Relaxed structures: AuCuAl

In AuCuAl, one Au atom in 12 was replaced by Pd or In. All runs used one cell of 36 atoms, in which the atoms and the lattice relaxed.

AuCuAl (Ama2), relaxed in r2SCAN:
{"group": "Ama2", "cell": {"a": 4.518, "b": 4.639, "c": 8.224}, "sites": [["Al", "4b", 0.25, 0.2086, 0.6523], ["Au", "4b", 0.25, 0.2151, 0.3233], ["Cu", "4b", 0.25, 0.2038, 0.9988]]}

AuCuAl (Ama2), relaxed in PBEsol:
{"group": "Ama2", "cell": {"a": 4.505, "b": 4.627, "c": 8.177}, "sites": [["Al", "4b", 0.25, 0.2093, 0.6526], ["Au", "4b", 0.25, 0.2142, 0.3236], ["Cu", "4b", 0.25, 0.2034, 0.9983]]}

AuCuAl (Ama2), relaxed in HSE06:
{"group": "Ama2", "cell": {"a": 4.521, "b": 4.643, "c": 8.314}, "sites": [["Al", "4b", 0.25, 0.2111, 0.6525], ["Au", "4b", 0.25, 0.217, 0.3228], ["Cu", "4b", 0.25, 0.207, 0.9992]]}

Pd substituting for Au in AuCuAl (Ama2), 1 in 12, relaxed in r2SCAN:
36
Lattice="0 0.0022 8.2353 -8.9935 0 0 4.4967 -6.9454 -4.1195" pbc="T T T"
Au -3.38 -5.617 -2.664
Au 1.131 -5.617 -2.664
Al -3.373 -3.26 -1.257
Al 1.125 -3.26 -1.257
Al -1.124 -5.999 -1.201
Al 3.373 -5.985 -1.245
Cu -3.352 -5.55 0.012
Cu 1.104 -5.55 0.012
Cu -5.621 -3.679 0.003
Cu -1.124 -3.725 0.017
Cu -7.876 -0.934 0.007
Cu -3.366 -0.934 0.007
Au 3.373 -5.954 1.445
Pd -1.124 -5.973 1.486
Au -3.362 -3.306 1.456
Au 1.114 -3.306 1.456
Au -5.621 -1.332 1.455
Au -1.124 -1.327 1.457
Al -3.327 -5.597 2.841
Al 1.079 -5.597 2.841
Al -1.124 -3.733 2.847
Al -5.621 -3.681 2.865
Al -7.867 -0.95 2.867
Al -3.375 -0.95 2.867
Cu -1.124 -6.014 4.145
Cu 3.373 -6.013 4.105
Cu -3.366 -3.238 4.127
Cu 1.117 -3.238 4.127
Cu -5.621 -1.375 4.127
Cu -1.124 -1.412 4.122
Au -1.124 -3.656 5.581
Au -5.621 -3.633 5.573
Au -7.856 -0.962 5.563
Au -3.386 -0.962 5.563
Al -1.124 -1.362 6.971
Al -5.621 -1.297 6.958

Pd substituting for Au in AuCuAl (Ama2), 1 in 12, relaxed in PBEsol:
36
Lattice="0 0.0025 8.1928 -8.9674 0 0 4.4837 -6.9246 -4.0985" pbc="T T T"
Au -3.368 -5.597 -2.652
Au 1.126 -5.597 -2.652
Al -3.364 -3.255 -1.252
Al 1.122 -3.255 -1.252
Al -1.121 -5.977 -1.192
Al 3.363 -5.963 -1.242
Cu -3.344 -5.532 0.015
Cu 1.102 -5.532 0.015
Cu -5.605 -3.671 0.006
Cu -1.121 -3.713 0.022
Cu -7.854 -0.929 0.01
Cu -3.355 -0.929 0.01
Au 3.363 -5.94 1.436
Au -3.356 -3.29 1.447
Au 1.114 -3.29 1.447
Au -5.605 -1.33 1.444
Au -1.121 -1.329 1.447
Pd -1.121 -5.958 1.474
Al -3.318 -5.583 2.824
Al 1.076 -5.583 2.824
Al -5.605 -3.666 2.85
Al -1.121 -3.717 2.829
Al -7.846 -0.952 2.85
Al -3.364 -0.952 2.85
Cu -1.121 -5.996 4.125
Cu 3.363 -5.996 4.088
Cu -3.355 -3.227 4.109
Cu 1.113 -3.227 4.109
Cu -5.605 -1.373 4.109
Cu -1.121 -1.409 4.106
Au -5.605 -3.626 5.541
Au -7.834 -0.956 5.532
Au -3.376 -0.956 5.532
Au -1.121 -3.65 5.551
Al -1.121 -1.353 6.933
Al -5.605 -1.29 6.92

Pd substituting for Au in AuCuAl (Ama2), 1 in 12, relaxed in HSE06:
36
Lattice="0 0.0029 8.2904 -9.0342 0 0 4.5171 -6.9597 -4.1477" pbc="T T T"
Au -3.396 -5.634 -2.677
Au 1.137 -5.634 -2.677
Al 3.388 -5.985 -1.257
Al -3.389 -3.278 -1.269
Al 1.13 -3.278 -1.269
Al -1.129 -6.002 -1.209
Cu -3.368 -5.577 0.015
Cu 1.11 -5.577 0.015
Cu -5.646 -3.668 0.003
Cu -1.129 -3.712 0.019
Cu -7.908 -0.949 0.008
Cu -3.384 -0.949 0.008
Pd -1.129 -5.972 1.507
Au 3.388 -5.962 1.455
Au -3.379 -3.316 1.468
Au 1.12 -3.316 1.468
Au -5.646 -1.331 1.471
Au -1.129 -1.32 1.468
Al -3.337 -5.62 2.848
Al 1.079 -5.62 2.848
Al -5.646 -3.68 2.878
Al -1.129 -3.732 2.857
Al -7.903 -0.963 2.882
Al -3.39 -0.963 2.882
Cu 3.388 -6.007 4.131
Cu -1.129 -1.403 4.149
Cu -1.129 -6.011 4.18
Cu -3.381 -3.263 4.155
Cu 1.122 -3.263 4.155
Cu -5.646 -1.36 4.16
Au -1.129 -3.659 5.623
Au -5.646 -3.634 5.612
Au -7.896 -0.974 5.603
Au -3.397 -0.974 5.603
Al -1.129 -1.354 7.013
Al -5.646 -1.279 6.992

In substituting for Au in AuCuAl (Ama2), 1 in 12, relaxed in r2SCAN:
36
Lattice="0 0.0014 8.2669 -8.9713 0 0 4.4856 -7.0423 -4.1346" pbc="T T T"
Au -3.37 -5.686 -2.68
Au 1.128 -5.686 -2.68
Al -1.121 -6.073 -1.44
Al 3.364 -6.103 -1.256
Al -3.355 -3.3 -1.251
Al 1.112 -3.3 -1.251
Cu -3.371 -5.624 -0.025
Cu 1.128 -5.624 -0.025
Cu -5.607 -3.806 0.024
Cu -1.121 -3.787 -0.025
Cu -7.841 -0.932 0.013
Cu -3.374 -0.932 0.013
In -1.121 -6.101 1.367
Au 3.364 -6.049 1.473
Au -3.335 -3.373 1.47
Au 1.092 -3.373 1.47
Au -5.607 -1.377 1.463
Au -1.121 -1.352 1.468
Al -3.444 -5.606 2.948
Al 1.201 -5.606 2.948
Al -5.607 -3.74 2.866
Al -1.121 -3.629 2.946
Al -7.847 -0.955 2.875
Al -3.367 -0.955 2.875
Cu -1.121 -6.099 4.054
Cu -5.607 -1.478 4.119
Cu 3.364 -6.13 4.159
Cu -3.397 -3.24 4.152
Cu 1.154 -3.24 4.152
Cu -1.121 -1.353 4.168
Au -5.607 -3.737 5.609
Au -1.121 -3.643 5.585
Au -7.812 -0.967 5.617
Au -3.402 -0.967 5.617
Al -1.121 -1.371 7.016
Al -5.607 -1.541 7.084

In substituting for Au in AuCuAl (Ama2), 1 in 12, relaxed in PBEsol:
36
Lattice="0 0.0003 8.2181 -8.9675 0 0 4.4838 -7.0081 -4.1093" pbc="T T T"
Au -3.37 -5.657 -2.664
Au 1.128 -5.657 -2.664
Al -1.121 -6.031 -1.433
Al 3.363 -6.063 -1.251
Al -3.354 -3.295 -1.247
Al 1.112 -3.295 -1.247
Cu -3.372 -5.604 -0.016
Cu 1.13 -5.604 -0.016
Cu -5.605 -3.779 0.029
Cu -1.121 -3.758 -0.017
Cu -7.836 -0.933 0.018
Cu -3.374 -0.933 0.018
In -1.121 -6.066 1.358
Au 3.363 -6.02 1.462
Au -3.336 -3.354 1.46
Au 1.094 -3.354 1.46
Au -5.605 -1.368 1.455
Au -1.121 -1.347 1.455
Al -5.605 -3.713 2.846
Al -3.444 -5.594 2.926
Al 1.202 -5.594 2.926
Al -1.121 -3.603 2.925
Al -7.843 -0.962 2.856
Al -3.366 -0.962 2.856
Cu -1.121 -6.065 4.036
Cu 3.363 -6.095 4.142
Cu -3.394 -3.235 4.133
Cu 1.152 -3.235 4.133
Cu -5.605 -1.465 4.104
Cu -1.121 -1.342 4.145
Au -5.605 -3.72 5.573
Au -1.121 -3.628 5.551
Au -7.813 -0.965 5.581
Au -3.396 -0.965 5.581
Al -5.605 -1.521 7.037
Al -1.121 -1.355 6.973

In substituting for Au in AuCuAl (Ama2), 1 in 12, relaxed in HSE06:
36
Lattice="0 -0.0005 8.3204 -8.969 0 0 4.4845 -7.0993 -4.1597" pbc="T T T"
Au -3.37 -5.727 -2.695
Au 1.128 -5.727 -2.695
Al -1.121 -6.124 -1.461
Al 3.363 -6.16 -1.269
Al -3.353 -3.323 -1.264
Al 1.11 -3.323 -1.264
Cu -3.375 -5.67 -0.023
Cu 1.132 -5.67 -0.023
Cu -5.606 -3.84 0.027
Cu -1.121 -3.816 -0.023
Cu -7.838 -0.936 0.016
Cu -3.373 -0.936 0.016
In -1.121 -6.158 1.375
Au 3.363 -6.099 1.492
Au -3.336 -3.399 1.482
Au 1.094 -3.399 1.482
Au -5.606 -1.392 1.476
Au -1.121 -1.371 1.483
Al -5.606 -3.773 2.877
Al -7.842 -0.958 2.889
Al -3.369 -0.958 2.889
Al -3.442 -5.641 2.97
Al 1.2 -5.641 2.97
Al -1.121 -3.656 2.962
Cu -1.121 -6.152 4.086
Cu 3.363 -6.192 4.192
Cu -3.396 -3.266 4.181
Cu 1.154 -3.266 4.181
Cu -5.606 -1.504 4.151
Cu -1.121 -1.361 4.2
Au -1.121 -3.675 5.621
Au -5.606 -3.779 5.65
Au -7.812 -0.975 5.658
Au -3.4 -0.975 5.658
Al -5.606 -1.567 7.126
Al -1.121 -1.386 7.056
